Relaxed structures: HfCo

In HfCo, one Hf atom in 16 was replaced by Sc or W. All runs used one cell of 32 atoms, in which the atoms and the lattice relaxed.

Sc substituting for Hf in HfCo (Pm-3m), 1 in 16, spin-polarized, not the ground state, relaxed in PBEsol (VASP):
{"group": "Fm-3m", "cell": {"a": 12.421}, "sites": [["Co", "32f", 0.1242, 0.1242, 0.3758], ["Co", "32f", 0.1269, 0.1269, 0.1269], ["Hf", "4b", 0, 0, 0.5], ["Hf", "8c", 0.25, 0.25, 0.25], ["Hf", "24d", 0, 0.25, 0.25], ["Hf", "24e", 0, 0, 0.2485], ["Sc", "4a", 0, 0, 0]]}

W substituting for Hf in HfCo (Pm-3m), 1 in 16, spin-polarized, not the ground state, relaxed in PBEsol (VASP):
{"group": "Fm-3m", "cell": {"a": 12.39}, "sites": [["Co", "32f", 0.1244, 0.1244, 0.1244], ["Co", "32f", 0.1249, 0.1249, 0.3751], ["Hf", "4b", 0, 0, 0.5], ["Hf", "8c", 0.25, 0.25, 0.25], ["Hf", "24d", 0, 0.25, 0.25], ["Hf", "24e", 0, 0, 0.2454], ["W", "4a", 0, 0, 0]]}
